Crystal record: W3MoCu2Al10 (P4/mmm)

The starting structure is that of W2CuAl5 (P4/mmm), with 1/4 of the W replaced by Mo in one ordered arrangement.

How was it computed?
The geometry is from r2SCAN (VASP, 500 eV cutoff) under symmetry constraints. Single-point runs followed with TM (VASP). Values from PBEsol (VASP) and the machine-learned potential PET-OMat-S follow a separate relaxation.

Computing times, on virtual CPUs of a shared Intel Xeon server
Method | k-points | One run
r2SCAN (VASP) | 6×6×4 | not given
r2SCAN (GPAW) | 6×6×4 | 4.2 min on 8 CPUs
PBEsol (VASP) | 6×6×4 | not given
TM (VASP) | 6×6×4 | not given
HSE06 (VASP) | 6×6×4 | not given
PET-OMat-S | n/a | under 1 s on 1 CPU
PBEsol+DMFT (w2dynamics) | 6×6×4 | not given
One run is the wall time to compute the 16-atom cell from scratch, at fixed geometry with those k-points, plus any analysis of its bands, orbitals and charges, which differs between methods. HSE06 (VASP) takes its exact exchange from every second k-point along each axis. DMFT's k-points and times are for primitive cells, which can have fewer atoms, and one run covers its bands and all the iterations of its loop.

TM is Tao and Mo's meta-GGA, which comes from an expansion of the density matrix. The density of states is a broadened average over interpolated bands, and can be 20% or more from the value at the Fermi level itself. The k-mesh alone can make changes of about 3% in the density of states, so its trend here is hardly resolved. A review of the runs doubts the density of states, as the average over energy may be far from the value at the Fermi level itself, and can even change the other way.

Where are the atoms?
The crystal is tetragonal, P4/mmm (No. 123), with a = 5.313 Å, c = 8.199 Å. Its sites are Al 8r (0.250, 0.250, 0.261), 2f (0, 1/2, 0); Cu 1b (0, 0, 1/2), 1d (1/2, 1/2, 1/2); Mo 1c (1/2, 1/2, 0); W 1a (0, 0, 0), 2e (0, 1/2, 1/2).

What is known of its stability?
At 0 K, PET-OMat-S finds no imaginary vibration in a supercell of 64 atoms.

What does the calculation predict?
Method | Formation energy (eV/atom) | Volume per atom (Å³) | Bulk modulus (GPa) | Density of states within 0.4 eV of E_F (states/eV per atom)
r2SCAN | −0.216 | 14.47 | n/a | 0.12
PBEsol | −0.174 | 14.43 | n/a | 0.18
PET-OMat-S | −0.164 | 14.77 | 146 | n/a
TM | n/a | n/a | n/a | 0.16

It has no band gap in r2SCAN, and the states at the Fermi level are mainly W d and Mo d. It has none in HSE06 either. The force field EAM disagrees on the volume per atom, giving 16.14 Å³. Dynamical mean-field theory (PBEsol+DMFT in w2dynamics; U = 3.2 eV and J = 0.53 eV on Mo d) describes the paramagnet at 600 K. Such results depend on U and J. The paramagnet is a Fermi liquid. It has a mass enhancement of 1.0 and no large unscreened d moment.